Relaxed structures: Zn15InS16

A second In atom was put on Zn sites at different distances from the first, in In-doped ZnS. All runs used one cell of 32 atoms, in which the atoms and the lattice relaxed.

Zn15InS16 (P3m1), spin-polarized, relaxed in PBEsol:
{"group": "P3m1", "cell": {"a": 7.631, "c": 12.539}, "sites": [["In", "1a", 0, 0, 0.5042], ["S", "1a", 0, 0, 0.1868], ["S", "1a", 0, 0, 0.711], ["S", "1b", "1/3", "2/3", 0.937], ["S", "1c", "2/3", "1/3", 0.4366], ["S", "3d", 0.1797, 0.3594, 0.4293], ["S", "3d", 0.3353, 0.1677, 0.9404], ["S", "3d", 0.5003, 0.0006, 0.6871], ["S", "3d", 0.5011, 0.0021, 0.1848], ["Zn", "1a", 0, 0, 0.9993], ["Zn", "1b", "1/3", "2/3", 0.7504], ["Zn", "1c", "2/3", "1/3", 0.2487], ["Zn", "3d", 0.0002, 0.5001, 0.0001], ["Zn", "3d", 0.1686, 0.3372, 0.2441], ["Zn", "3d", 0.3404, 0.1702, 0.7552], ["Zn", "3d", 0.5014, 0.0028, 0.501]]}

Zn15InS16 (P3m1), spin-polarized, relaxed in r2SCAN+D3(BJ)-ATM:
{"group": "P3m1", "cell": {"a": 7.647, "c": 12.583}, "sites": [["In", "1a", 0, 0, 0.5058], ["S", "1a", 0, 0, 0.1865], ["S", "1a", 0, 0, 0.7129], ["S", "1b", "1/3", "2/3", 0.9367], ["S", "1c", "2/3", "1/3", 0.4363], ["S", "3d", 0.179, 0.358, 0.429], ["S", "3d", 0.3357, 0.1679, 0.9405], ["S", "3d", 0.5003, 0.0007, 0.6867], ["S", "3d", 0.501, 0.002, 0.1847], ["Zn", "1a", 0, 0, 0.9991], ["Zn", "1b", "1/3", "2/3", 0.7502], ["Zn", "1c", "2/3", "1/3", 0.2487], ["Zn", "3d", 0.0004, 0.5002, 0.0002], ["Zn", "3d", 0.1685, 0.337, 0.244], ["Zn", "3d", 0.3408, 0.1704, 0.7555], ["Zn", "3d", 0.5011, 0.0023, 0.5005]]}

Zn7InS8 (Cm), close pair, relaxed in PBEsol:
{"group": "Cm", "cell": {"a": 13.276, "b": 7.625, "c": 12.581, "beta": 91.36}, "sites": [["In", "2a", 0.0656, 0, 0.5213], ["In", "2a", 0.4905, 0, 0.4918], ["S", "2a", 0.1702, 0.5, 0.4324], ["S", "2a", 0.2504, 0, 0.3974], ["S", "2a", 0.3264, 0.5, 0.9405], ["S", "2a", 0.327, 0, 0.937], ["S", "2a", 0.4825, 0.5, 0.7139], ["S", "2a", 0.4911, 0, 0.6928], ["S", "2a", 0.4942, 0, 0.1904], ["S", "2a", 0.4987, 0.5, 0.1863], ["S", "4b", 0.0776, 0.2529, 0.9421], ["S", "4b", 0.2385, 0.2496, 0.6861], ["S", "4b", 0.2483, 0.2557, 0.1816], ["S", "4b", 0.4224, 0.285, 0.4369], ["Zn", "2a", 0.1635, 0.5, 0.2426], ["Zn", "2a", 0.1672, 0, 0.2369], ["Zn", "2a", 0.3172, 0.5, 0.7565], ["Zn", "2a", 0.3223, 0, 0.7512], ["Zn", "2a", 0.4935, 0, 0.0038], ["Zn", "2a", 0.4949, 0.5, 0.9993], ["Zn", "4b", 0.0745, 0.2454, 0.7569], ["Zn", "4b", 0.2454, 0.2516, 0.9988], ["Zn", "4b", 0.2529, 0.2494, 0.4994], ["Zn", "4b", 0.4128, 0.2525, 0.251]]}

Zn7InS8 (Cm), close pair, relaxed in r2SCAN+D3(BJ)-ATM:
{"group": "Cm", "cell": {"a": 13.324, "b": 7.645, "c": 12.642, "beta": 91.45}, "sites": [["In", "2a", 0.0619, 0, 0.5225], ["In", "2a", 0.4927, 0, 0.4926], ["S", "2a", 0.171, 0.5, 0.4323], ["S", "2a", 0.2444, 0, 0.3988], ["S", "2a", 0.326, 0.5, 0.9411], ["S", "2a", 0.3274, 0, 0.9368], ["S", "2a", 0.4816, 0.5, 0.7165], ["S", "2a", 0.4914, 0, 0.6924], ["S", "2a", 0.4947, 0, 0.19], ["S", "2a", 0.4994, 0.5, 0.1856], ["S", "4b", 0.0778, 0.253, 0.9421], ["S", "4b", 0.2388, 0.2496, 0.6863], ["S", "4b", 0.2488, 0.256, 0.1811], ["S", "4b", 0.4223, 0.2811, 0.4359], ["Zn", "2a", 0.164, 0.5, 0.2423], ["Zn", "2a", 0.1682, 0, 0.2359], ["Zn", "2a", 0.3166, 0.5, 0.7576], ["Zn", "2a", 0.3226, 0, 0.7513], ["Zn", "2a", 0.4939, 0, 0.0037], ["Zn", "2a", 0.4947, 0.5, 0.9988], ["Zn", "4b", 0.0748, 0.2449, 0.7572], ["Zn", "4b", 0.2455, 0.2513, 0.9987], ["Zn", "4b", 0.2534, 0.249, 0.4996], ["Zn", "4b", 0.4134, 0.2531, 0.2499]]}

Zn7InS8 (P3m1), middle pair, spin-polarized, relaxed in PBEsol:
{"group": "P3m1", "cell": {"a": 7.677, "c": 12.734}, "sites": [["In", "1a", 0, 0, 0.5095], ["In", "1b", "1/3", "2/3", 0.7561], ["S", "1a", 0, 0, 0.1837], ["S", "1a", 0, 0, 0.7181], ["S", "1b", "1/3", "2/3", 0.9614], ["S", "1c", "2/3", "1/3", 0.4313], ["S", "3d", 0.1778, 0.3556, 0.4268], ["S", "3d", 0.3374, 0.1687, 0.9401], ["S", "3d", 0.502, 0.0041, 0.1874], ["S", "3d", 0.5121, 0.0242, 0.6779], ["Zn", "1a", 0, 0, 0.9975], ["Zn", "1c", "2/3", "1/3", 0.2489], ["Zn", "3d", 0.1679, 0.3358, 0.2436], ["Zn", "3d", 0.3411, 0.1706, 0.7561], ["Zn", "3d", 0.502, 0.0041, 0.4933], ["Zn", "3d", 0.5036, 0.0073, 0.006]]}

Zn7InS8 (P3m1), far pair, relaxed in PBEsol:
{"group": "P3m1", "cell": {"a": 7.667, "c": 12.667}, "sites": [["In", "1a", 0, 0, 0.5342], ["In", "1a", 0, 0, 0.974], ["S", "1a", 0, 0, 0.18], ["S", "1a", 0, 0, 0.7662], ["S", "1b", "1/3", "2/3", 0.9357], ["S", "1c", "2/3", "1/3", 0.4352], ["S", "3d", 0.0014, 0.5007, 0.6809], ["S", "3d", 0.1726, 0.3452, 0.4262], ["S", "3d", 0.3693, 0.1847, 0.9387], ["S", "3d", 0.5005, 0.001, 0.1869], ["Zn", "1b", "1/3", "2/3", 0.7469], ["Zn", "1c", "2/3", "1/3", 0.25], ["Zn", "3d", 0.0045, 0.5022, 0.4912], ["Zn", "3d", 0.0071, 0.5036, 0.0069], ["Zn", "3d", 0.1673, 0.3347, 0.2457], ["Zn", "3d", 0.3483, 0.1741, 0.7494]]}
